Computed properties of W3VC4 (Cmm2)

W3VC4 was built from W3MoC4 (Cmm2; itself made from WC by substitution) by replacing Mo by V.

Method
Structure relaxed by r2SCAN in our DFT code. Relaxed separately: the hybrid HSE06 (our DFT code).

Computing times, on virtual CPUs of a shared AMD EPYC server
Method | k-points | One run
r2SCAN (our DFT code) | 9×9×7 | 77 s on 1 CPU
revTPSS (VASP) | 9×9×7 | not given
HSE06 (our DFT code) | 7×7×6 | 1.9 min on 2 CPUs
PBEsol+DMFT (w2dynamics) | 10×10×8 | not given
One run is the wall time to compute the 8-atom cell from scratch, at fixed geometry with those k-points, plus any analysis of its bands, orbitals and charges, which differs between methods. DMFT's k-points and times are for primitive cells, which can have fewer atoms, and one run covers its bands and all the iterations of its loop.

The formation energy's elemental references include diamond-cubic C. The resistivity is only the part that phonons cause in a perfect, ordered crystal, by the Boltzmann equation with harmonic phonons and no thermal expansion. In tests, half of 74 compounds measured 1.1 to 2 times r2SCAN's value, or 1.2 to 2.1 times PBEsol's, in part from their defects. A quarter measured more, carbides often several times as much, and a few about a third less than was computed. Spin-orbit coupling is left out, and can matter with W: in tests with Ta, W, Re, Ir and Pt, leaving it out put the resistivity 4 to 36% low. The mean over directions is the inverse of the mean conductivity, and is near a polycrystal's value. HSE06 tends to make a metal's bands too wide and its moments too large, so a GGA is often nearer to measurement.

Structure
The crystal is orthorhombic (Cmm2). Its primitive cell in extended XYZ format, in Å:
8
Lattice="2.796 -2.8893 0 2.796 2.8893 0 0 0 5.0156" pbc="T T T"
C 1.398 1.445 0.825
C 1.398 -1.445 0.825
C 1.398 0 3.356
C 4.194 0 3.356
V 0 0 0.004
W 2.796 0 0.003
W 2.796 1.449 2.503
W 2.796 -1.449 2.503

Properties
Formation energy (eV/atom): r2SCAN gives −0.215, HSE06 gives −0.183
Volume per atom (Å³): r2SCAN gives 10.13, HSE06 gives 9.98
Resistivity from phonons at 300 K (mean over directions), in μΩ cm: r2SCAN gives 20.8

It has no band gap in r2SCAN, and the states at the Fermi level are mainly W d, V d and C p. It has none in HSE06 either. Dynamical mean-field theory (PBEsol+DMFT in w2dynamics; U = 4.9 eV and J = 0.64 eV on V d) describes the paramagnet at 600 K. Such results depend on U and J. The paramagnet is a Fermi liquid. It has a mass enhancement of 1.1 and no large unscreened d moment.

Stability
At 0 K, r2SCAN finds no imaginary vibration in a supercell of 144 atoms.